Relaxed structures: BaPt2As2

One point defect at a time was put into BaPt2As2: Ba vacancy; Pt vacancy; H interstitial. The perfect cell has 25 atoms. Its lattice was held, and the atoms relaxed.

BaPt2As2 (I4/mmm), relaxed in r2SCAN:
{"group": "I4/mmm", "cell": {"a": 4.716, "c": 9.833}, "sites": [["As", "4d", 0, 0.5, 0.25], ["Ba", "2a", 0, 0, 0], ["Pt", "4e", 0, 0, 0.3467]]}

BaPt2As2 (I4/mmm), relaxed in PBEsol:
{"group": "I4/mmm", "cell": {"a": 4.628, "c": 9.769}, "sites": [["As", "4d", 0, 0.5, 0.25], ["Ba", "2a", 0, 0, 0], ["Pt", "4e", 0, 0, 0.3554]]}

A neutral Ba vacancy in BaPt2As2 (I4/mmm), 25-atom cell, relaxed in r2SCAN:
{"group": "I4/m", "cell": {"a": 10.545, "c": 9.833}, "sites": [["As", "4d", 0, 0.5, 0.25], ["As", "16i", 0.0997, 0.2012, 0.2297], ["Ba", "8h", 0.095, 0.7123, 0.5], ["Pt", "4e", 0, 0, 0.3084], ["Pt", "16i", 0.1054, 0.6931, 0.151]]}

A neutral Ba vacancy in BaPt2As2 (I4/mmm), 25-atom cell, relaxed in PBEsol:
{"group": "I4/m", "cell": {"a": 10.349, "c": 9.769}, "sites": [["As", "4d", 0, 0.5, 0.25], ["As", "16i", 0.0984, 0.1979, 0.2416], ["Ba", "8h", 0.1001, 0.7029, 0.5], ["Pt", "4e", 0, 0, 0.3479], ["Pt", "16i", 0.1028, 0.6972, 0.1452]]}

A neutral Pt vacancy in BaPt2As2 (I4/mmm), 25-atom cell, relaxed in r2SCAN:
{"group": "I4", "cell": {"a": 10.545, "c": 9.833}, "sites": [["As", "4b", 0, 0.5, 0.2447], ["As", "8c", 0.1032, 0.2061, 0.2453], ["As", "8c", 0.1038, 0.2018, 0.7555], ["Ba", "2a", 0, 0, 0.0149], ["Ba", "8c", 0.0951, 0.7065, 0.4965], ["Pt", "2a", 0, 0, 0.6795], ["Pt", "8c", 0.0981, 0.697, 0.8426], ["Pt", "8c", 0.1012, 0.6978, 0.1505]]}

A neutral Pt vacancy in BaPt2As2 (I4/mmm), 25-atom cell, relaxed in PBEsol:
{"group": "I4", "cell": {"a": 10.349, "c": 9.769}, "sites": [["As", "4b", 0, 0.5, 0.2458], ["As", "8c", 0.1034, 0.2051, 0.2457], ["As", "8c", 0.1038, 0.2038, 0.7543], ["Ba", "2a", 0, 0, 0.01], ["Ba", "8c", 0.0958, 0.7061, 0.4974], ["Pt", "2a", 0, 0, 0.673], ["Pt", "8c", 0.099, 0.6974, 0.8533], ["Pt", "8c", 0.0995, 0.6993, 0.1419]]}

A neutral H interstitial in BaPt2As2 (I4/mmm), 25-atom cell, relaxed in r2SCAN:
26
Lattice="-2.358 -7.0739 4.9167 2.358 7.0739 4.9167 -7.0739 2.358 4.9167" pbc="T T T"
As -2.352 -0.041 2.451
As -0.007 2.315 2.526
Ba -2.306 -2.421 4.917
Ba -2.393 2.345 4.917
Ba -7.041 2.352 4.917
Pt -4.678 -4.779 6.398
Pt -4.683 0.003 6.408
Pt -0.05 4.694 6.403
Pt -4.714 4.688 6.487
As -4.712 -2.392 7.294
As -7.079 -0.064 7.277
As -0.007 2.315 7.307
As -2.352 -0.041 7.383
As -4.714 2.292 7.473
As -2.354 4.682 7.456
Pt -7.072 -2.386 8.263
Pt -2.408 -2.38 8.347
Pt -7.097 2.26 8.347
Pt -2.325 7.077 8.342
Pt -2.32 2.295 8.352
H -7.067 -3.155 9.833
Ba -4.757 -0.108 9.833
Ba -4.727 4.65 9.833
Pt -7.097 2.26 11.319
As -4.714 2.292 12.193
As -7.079 -0.064 12.39

A neutral H interstitial in BaPt2As2 (I4/mmm), 25-atom cell, relaxed in PBEsol:
26
Lattice="-2.3142 -6.9426 4.8847 2.3142 6.9426 4.8847 -6.9426 2.3142 4.8847" pbc="T T T"
As -2.314 -0.035 2.437
As -0.009 2.273 2.492
Ba -2.279 -2.367 4.885
Ba -6.932 2.292 4.885
Ba -2.318 2.296 4.885
Pt -4.595 -4.68 6.281
Pt -4.603 0.008 6.286
Pt -0.041 4.608 6.286
Pt -4.626 4.607 6.365
As -4.62 -2.339 7.264
As -6.948 -0.05 7.251
As -2.314 -0.035 7.333
As -0.009 2.273 7.278
As -4.624 2.255 7.413
As -2.306 4.604 7.39
Pt -6.941 -2.335 8.289
Pt -2.355 -2.334 8.368
Pt -6.963 2.229 8.371
Pt -2.281 2.262 8.373
Pt -2.288 6.951 8.368
H -6.939 -3.26 9.769
Ba -4.664 -0.087 9.769
Ba -4.636 4.582 9.769
Pt -6.963 2.229 11.168
As -4.624 2.255 12.126
As -6.948 -0.05 12.288
